Relaxed structures: PdNiTe2Se2

In PdNiTe2Se2, one Pd atom in 4 was replaced by In or Pb. All runs used one cell of 24 atoms, in which the atoms and the lattice relaxed.

PdNiTe2Se2 (P2/m), relaxed in PBEsol (VASP):
{"group": "P2/m", "cell": {"a": 4.974, "b": 3.711, "c": 6.648, "beta": 91.07}, "sites": [["Ni", "1a", 0, 0, 0], ["Pd", "1f", 0, 0.5, 0.5], ["Se", "2n", 0.2305, 0.5, 0.1653], ["Te", "2m", 0.2954, 0, 0.692]]}

In substituting for Pd in PdNiTe2Se2 (P2/m), 1 in 4, relaxed in PBEsol (VASP):
{"group": "C2/m", "cell": {"a": 10.159, "b": 14.949, "c": 8.335, "beta": 126.9}, "sites": [["In", "2c", 0, 0, 0.5], ["Ni", "8j", 0.2494, 0.375, 0.9956], ["Pd", "2d", 0, 0.5, 0.5], ["Pd", "4h", 0, 0.2491, 0.5], ["Se", "4i", 0.2002, 0.5, 0.1395], ["Se", "4i", 0.219, 0, 0.1658], ["Se", "8j", 0.2225, 0.2516, 0.1633], ["Te", "8j", 0.0531, 0.3748, 0.3155], ["Te", "8j", 0.055, 0.1332, 0.2963]]}

Pb substituting for Pd in PdNiTe2Se2 (P2/m), 1 in 4, relaxed in PBEsol (VASP) (doubtful):
{"group": "C2/m", "cell": {"a": 10.72, "b": 14.383, "c": 8.411, "beta": 126.68}, "sites": [["Ni", "8j", 0.2356, 0.1259, 0.9913], ["Pb", "2d", 0, 0.5, 0.5], ["Pd", "2c", 0, 0, 0.5], ["Pd", "4h", 0, 0.2561, 0.5], ["Se", "4i", 0.0485, 0, 0.8331], ["Se", "4i", 0.089, 0.5, 0.8975], ["Se", "8j", 0.0686, 0.2561, 0.8426], ["Te", "8j", 0.2273, 0.1275, 0.674], ["Te", "8j", 0.2314, 0.139, 0.2972]]}
